Relaxed structures: VInSbF6

One point defect at a time was put into VInSbF6: F vacancy (1-fold site); F vacancy (2-fold site). The perfect cell has 27 atoms. Its lattice was held, and the atoms relaxed.

VInSbF6 (P3), spin-polarized, relaxed in rVV10:
{"group": "P3", "cell": {"a": 5.922, "c": 4.906}, "sites": [["F", "3d", 0.0657, 0.3421, 0.6962], ["F", "3d", 0.4455, 0.4123, 0.2944], ["In", "1a", 0, 0, 0.0559], ["Sb", "1c", "2/3", "1/3", 0.5786], ["V", "1b", "1/3", "2/3", 0.4882]]}

A neutral F vacancy (2-fold site) in VInSbF6 (P3), 27-atom cell, spin-polarized, relaxed in r2SCAN+rVV10:
26
Lattice="5.8422 0 4.9011 -2.9211 5.0595 4.9011 -2.9211 -5.0595 4.9011" pbc="T T T"
F -1.443 2.225 3.269
F -1.15 -2.485 3.473
In 0.094 -0.03 4.735
F 0.247 1.899 6.109
F -2.345 -3.408 6.257
F -1.864 3.72 6.304
F -1.607 -0.454 6.43
F 1.611 -0.402 6.601
F 4.172 -0.264 6.61
Sb 2.798 1.471 7.047
Sb -3.013 1.567 6.969
Sb -0.033 -3.73 7.191
V -2.851 -1.747 7.279
V -0.141 3.407 7.307
V 2.947 -1.647 7.535
F -1.492 2.133 8.228
F -3.243 0.066 8.319
F 1.518 2.512 8.304
F 1.479 -2.831 8.439
F -1.279 -2.452 8.366
F 2.814 0.235 8.634
In -0.034 -0.08 9.574
F 1.551 -1.061 11.073
F -1.678 -0.641 11.188
F 0.531 1.843 11.262
In -0.095 -0.014 14.495

A neutral F vacancy (2-fold site) in VInSbF6 (P3), 27-atom cell, spin-polarized, relaxed in rVV10:
26
Lattice="5.9222 0 4.9055 -2.9611 5.1287 4.9055 -2.9611 -5.1287 4.9055" pbc="T T T"
F -1.456 2.184 3.443
F -1.176 -2.399 3.469
In 0.135 -0.075 4.597
F -1.821 3.606 6.279
F -2.408 -3.475 6.399
F 1.713 -0.679 6.367
F -1.843 -0.492 6.385
F 0.501 1.86 6.372
F 4.278 -0.274 6.616
Sb -2.971 1.641 6.961
Sb 2.822 1.63 7.059
Sb -0.136 -3.814 7.182
V -2.984 -1.788 7.362
V 3.039 -1.638 7.43
V -0.096 3.535 7.378
F -3.406 0.063 8.333
F -1.456 2.187 8.345
F 1.695 -2.813 8.354
F 1.686 2.833 8.396
F -1.39 -2.379 8.487
F 2.665 0.191 8.574
In -0.051 -0.111 9.459
F 1.305 -1.448 11.182
F -1.728 -0.526 11.192
F 0.669 1.948 11.163
In -0.127 0.065 14.397
